Computed properties of CaHgGe (P4/nmm)

This crystal was built from CaZnGe (P63mc) by replacing Zn by Hg, then relaxing it anew from a structure of space group P4/nmm.

Method
The geometry is from r2SCAN (VASP, 500 eV cutoff) under symmetry constraints. Values from PBEsol (VASP), the machine-learned potential PET-MAD-S 1.6 and LDA (GPAW) follow a separate relaxation.

Computing times, on virtual CPUs of a shared Intel Xeon server
Method | k-points | One run
r2SCAN (VASP) | 9×9×6 | not given
PBEsol (VASP) | 9×9×6 | not given
LDA (GPAW) | 9×9×6 | 2.7 min on 2 CPUs
SCAN (VASP) | 9×9×6 | not given
HSE06 (VASP) | 8×8×6 | not given
PET-MAD-S 1.6 | n/a | under 1 s on 1 CPU
One run is the wall time to compute the 6-atom cell from scratch, at fixed geometry with those k-points, plus any analysis of its bands, orbitals and charges, which differs between methods. HSE06 (VASP) takes its exact exchange from every second k-point along each axis.

Optical values are for the mean permittivity over polarisations, from direct transitions, broadened by 0.1 eV or more, and lack excitons, local fields and phonons. They have a k-mesh of their own (14×14×10), which can leave them a few per cent off. Free electrons have Gaussian fillings of 0.2 eV here, and an assumed damping of 0.1 eV. In tests on known metals, the reflectance of orange or red light was typically 5 points off, but up to 30 in coloured ones such as copper and gold. In tests on known crystals, the index and extinction at 193 nm were typically 0.1 off, and at times 0.6. The density of states is a broadened average over interpolated bands, and can be 20% or more from the value at the Fermi level itself.

Structure
The crystal is tetragonal (P4/nmm). Its primitive cell in extended XYZ format, in Å:
6
Lattice="4.4869 0 0 0 4.4869 0 0 0 7.2032" pbc="T T T"
Ca 2.243 0 2.317
Ca 0 2.243 4.886
Hg 0 0 0
Hg 2.243 2.243 0
Ge 2.243 0 5.385
Ge 0 2.243 1.818

Properties
Property | r2SCAN | PBEsol | PET-MAD-S 1.6 | LDA
Formation energy (eV/atom) | −0.423 | −0.453 | −0.407 | −0.501
Volume per atom (Å³) | 24.17 | 23.48 | 24.04 | 22.58
Reflectance at 589 nm (%) | 58.9 | 66.3 | n/a | n/a
Refractive index at 589 nm | 4.73 | 3.72 | n/a | n/a
Extinction coefficient at 193 nm | 1.68 | 1.79 | n/a | n/a
Bulk modulus (GPa) | n/a | n/a | 49 | n/a
Density of states at E_F (states/eV per atom) | 0.23 | 0.29 | n/a | 0.29

It has no band gap in r2SCAN. It has none in HSE06 either.

Stability
At 0 K, PET-MAD-S 1.6 finds no imaginary vibration in a supercell of 24 atoms. In r2SCAN another structure, of space group P63mc, lies 122 meV/atom lower.